Relaxed structures: KCuBi2S4

In KCuBi2S4, one Cu atom in 4 was replaced by Ag or Cd. All runs used one cell of 32 atoms, in which the atoms and the lattice relaxed.

KCuBi2S4 (P21), relaxed in r2SCAN+D4:
{"group": "P2_1", "cell": {"a": 4.008, "b": 14.162, "c": 7.138, "beta": 106.3}, "sites": [["Bi", "2a", 0.3517, 0.2071, 0.7038], ["Bi", "2a", 0.3788, 0.8259, 0.7573], ["Cu", "2a", 0.1511, 0.5229, 0.3024], ["K", "2a", 0.1097, 0.0019, 0.2194], ["S", "2a", 0.0138, 0.7763, 0.0277], ["S", "2a", 0.2565, 0.3749, 0.5128], ["S", "2a", 0.2694, 0.6437, 0.539], ["S", "2a", 0.4296, 0.009, 0.8592]]}

Ag substituting for Cu in KCuBi2S4 (P21), 1 in 4, relaxed in r2SCAN:
32
Lattice="-2.0262 6.9137 0.036 8.1011 -0.0011 0.0001 -4.0508 -0.0739 -14.5062" pbc="T T T"
K -4.05 1.5 -14.492
K 0 1.5 -14.488
S -4.051 5.87 -14.433
S 0 5.881 -14.378
Cu -2.023 4.823 -14.102
Cu 2.022 4.82 -14.109
S 2.023 3.175 -12.453
S -2.029 3.18 -12.449
Bi -4.058 4.738 -11.466
Bi 0.01 4.744 -11.454
S -2.026 6.642 -10.507
S 2.018 6.603 -10.411
Bi -2.002 1.523 -9.766
Bi 2.003 1.508 -9.764
S 4.047 3.451 -9.171
S -0.002 3.428 -9.147
K -2.032 5.191 -7.334
K 2.029 5.28 -7.317
S -1.886 0.81 -7.235
S 1.885 0.794 -7.233
Ag 4.046 1.938 -6.804
Cu 0.005 1.959 -6.737
S 0.007 3.658 -5.193
S 4.046 3.798 -5.039
Bi 2.024 2.15 -4.142
Bi 6.076 2.14 -4.136
S -0.007 0.287 -3.114
S 4.06 0.272 -3.117
Bi -0.001 5.343 -2.469
Bi 4.049 5.351 -2.447
S 2.009 3.437 -1.826
S 6.094 3.433 -1.825

Ag substituting for Cu in KCuBi2S4 (P21), 1 in 4, relaxed in PBEsol:
32
Lattice="-2.0072 6.8193 0.0311 8.025 -0.0011 -0.0003 -4.012 -0.0642 -14.1754" pbc="T T T"
K -4.012 1.437 -14.13
K 0 1.435 -14.137
S -4.012 5.767 -14.047
S 0 5.776 -13.97
Cu 2.004 4.682 -13.851
Cu -2.004 4.683 -13.844
S -2.001 3.084 -12.123
S 1.998 3.08 -12.127
Bi -4.017 4.76 -11.274
Bi 0.006 4.75 -11.231
S -2.011 6.573 -10.288
S 2.007 6.546 -10.218
Bi -1.992 1.588 -9.564
Bi 1.994 1.581 -9.566
S 0.005 3.398 -8.852
S 4.005 3.444 -8.93
K -2.017 5.181 -7.13
K 2.015 5.271 -7.107
S -1.867 0.833 -6.964
S 1.868 0.817 -6.969
Ag 4.008 1.973 -6.7
Cu 0.007 2.059 -6.678
S 0.005 3.692 -5.043
S 4.008 3.789 -4.919
Bi 1.998 2.033 -4.135
Bi 6.026 2.027 -4.132
S -0.004 0.276 -3.076
S 4.018 0.259 -3.096
Bi 0 5.179 -2.472
Bi 4.01 5.191 -2.427
S 1.993 3.369 -1.752
S 6.032 3.366 -1.753

Ag substituting for Cu in KCuBi2S4 (P21), 1 in 4, relaxed in HSE06:
32
Lattice="-2.0255 6.9499 0.0361 8.1024 0.0001 -0.0016 -4.0484 -0.0734 -14.6546" pbc="T T T"
S -4.049 5.931 -14.617
S 0.005 5.943 -14.563
Cu -2.017 4.895 -14.209
Cu 2.027 4.889 -14.214
S -2.034 3.228 -12.566
S 2.03 3.224 -12.567
Bi -4.051 4.715 -11.552
Bi 0.017 4.737 -11.54
S -2.017 6.652 -10.568
S 2.004 6.61 -10.479
Bi 2.012 1.45 -9.856
Bi -1.993 1.486 -9.856
S -0.014 3.412 -9.294
S 4.059 3.433 -9.305
K -2.027 5.208 -7.453
S -1.9 0.803 -7.362
S 1.911 0.784 -7.356
K 2.03 5.276 -7.44
Ag 4.054 1.952 -6.869
Cu 0.011 1.938 -6.815
S 0.014 3.63 -5.233
S 4.026 3.769 -5.08
Bi 2.034 2.214 -4.154
Bi 6.086 2.17 -4.131
S -0.043 0.293 -3.113
S 4.078 0.298 -3.093
Bi 0.007 5.401 -2.465
Bi 4.057 5.455 -2.45
S 1.977 3.48 -1.889
S 6.114 3.479 -1.891
K -0.003 1.611 -0.023
K 4.05 1.621 -0.026

Cd substituting for Cu in KCuBi2S4 (P21), 1 in 4, relaxed in r2SCAN:
32
Lattice="-2.0706 6.86 0.0506 8.2813 -0.0004 -0.0007 -4.1394 -0.1036 -14.3735" pbc="T T T"
K -4.14 1.472 -14.307
K 0 1.474 -14.337
S -4.138 5.804 -14.23
S -0.002 5.81 -14.227
Cu -2.066 4.783 -13.981
Cu 2.066 4.779 -14.005
S -2.063 3.146 -12.29
S 2.063 3.144 -12.298
Bi -4.148 4.723 -11.416
Bi 0.013 4.696 -11.317
S -2.076 6.584 -10.432
S 2.077 6.56 -10.362
Bi -2.033 1.491 -9.782
Bi 2.038 1.49 -9.785
S 4.137 3.367 -9.078
S 0.004 3.335 -9.033
K -2.054 5.144 -7.25
K 2.054 5.162 -7.252
S -1.933 0.78 -7.152
S 1.938 0.784 -7.153
Cd 4.146 1.935 -6.854
Cu 0.001 1.95 -6.732
S 0 3.581 -5.087
S 4.14 3.666 -5.015
Bi 2.022 2.085 -4.005
Bi 6.258 2.088 -3.996
S 4.136 0.233 -3.104
S 0.004 0.279 -3.04
Bi 0.011 5.293 -2.443
Bi 4.128 5.319 -2.414
S 2.062 3.44 -1.753
S 6.219 3.433 -1.747

Cd substituting for Cu in KCuBi2S4 (P21), 1 in 4, relaxed in PBEsol:
32
Lattice="-2.0516 6.767 0.0355 8.2054 -0.0004 -0.0011 -4.1007 -0.0722 -14.1112" pbc="T T T"
K 0.002 1.446 -14.054
K -4.102 1.447 -14.024
S -4.101 5.739 -13.945
S 0 5.74 -13.911
Cu -2.05 4.699 -13.781
Cu 2.051 4.699 -13.797
S -2.038 3.093 -12.051
S 2.041 3.089 -12.06
Bi -4.108 4.78 -11.276
Bi 0.011 4.726 -11.15
S -2.057 6.539 -10.294
S 2.06 6.523 -10.225
Bi -2.019 1.577 -9.62
Bi 2.025 1.575 -9.627
S 4.098 3.375 -8.901
S 0.006 3.33 -8.81
K -2.042 5.131 -7.09
K 2.043 5.155 -7.077
S -1.907 0.809 -6.918
S 1.912 0.808 -6.923
Cd 4.105 1.956 -6.753
Cu 0.004 2.028 -6.687
S 0.001 3.601 -4.971
S 4.1 3.658 -4.893
Bi 2.007 1.972 -4.003
Bi 6.198 1.969 -3.998
S 4.102 0.212 -3.11
S 0 0.244 -3.025
Bi 0.009 5.114 -2.481
Bi 4.093 5.159 -2.398
S 2.04 3.367 -1.703
S 6.165 3.367 -1.705

Cd substituting for Cu in KCuBi2S4 (P21), 1 in 4, relaxed in r2SCAN+D4:
32
Lattice="-2.0653 6.7947 0.0471 8.2601 -0.0004 -0.0009 -4.1284 -0.0962 -14.2338" pbc="T T T"
K 0 1.457 -14.176
K -4.129 1.456 -14.148
S -4.127 5.768 -14.077
S -0.001 5.776 -14.067
Cu -2.059 4.735 -13.865
Cu 2.06 4.73 -13.889
S -2.055 3.097 -12.168
S 2.056 3.094 -12.176
Bi -4.137 4.717 -11.333
Bi 0.013 4.682 -11.223
S -2.071 6.539 -10.362
S 2.072 6.518 -10.291
Bi -2.028 1.512 -9.689
Bi 2.034 1.51 -9.693
S 4.126 3.363 -8.976
S 0.005 3.325 -8.914
K -2.052 5.106 -7.155
K 2.053 5.13 -7.151
S -1.927 0.765 -7.042
S 1.933 0.767 -7.043
Cd 4.135 1.92 -6.791
Cu 0.002 1.964 -6.699
S 0 3.586 -5.03
S 4.129 3.661 -4.961
Bi 2.016 2.036 -3.996
Bi 6.242 2.039 -3.986
S 4.126 0.216 -3.116
S 0.003 0.258 -3.042
Bi 0.011 5.203 -2.443
Bi 4.118 5.235 -2.398
S 2.056 3.381 -1.724
S 6.204 3.378 -1.718

Cd substituting for Cu in KCuBi2S4 (P21), 1 in 4, relaxed in HSE06:
32
Lattice="-2.0581 6.9108 0.0482 8.2774 0.0136 -0.0001 -4.1388 -0.1058 -14.4876" pbc="T T T"
K -4.14 1.513 -14.464
S -4.132 5.877 -14.373
S 0.002 5.887 -14.381
Cu 2.071 4.866 -14.072
Cu -2.059 4.873 -14.038
S -2.076 3.205 -12.375
S 2.063 3.209 -12.381
Bi -4.116 4.69 -11.452
Bi 0.047 4.689 -11.379
S -2.068 6.622 -10.456
S 2.068 6.606 -10.398
Bi -2.027 1.439 -9.852
Bi 2.04 1.444 -9.853
S 0.002 3.34 -9.152
S 4.141 3.381 -9.166
K -2.038 5.174 -7.355
K 2.055 5.182 -7.372
S -1.949 0.774 -7.27
S 1.964 0.787 -7.266
Cd 4.148 1.957 -6.913
Cu 0.001 1.936 -6.783
S 0.011 3.563 -5.118
S 4.168 3.653 -5.061
Bi 2 2.135 -4.013
Bi 6.243 2.157 -3.996
S 4.142 0.251 -3.076
S 0.012 0.294 -3.045
Bi 0.021 5.396 -2.42
Bi 4.129 5.423 -2.417
S 2.064 3.49 -1.823
S 6.227 3.49 -1.802
K 4.137 1.632 -0.009
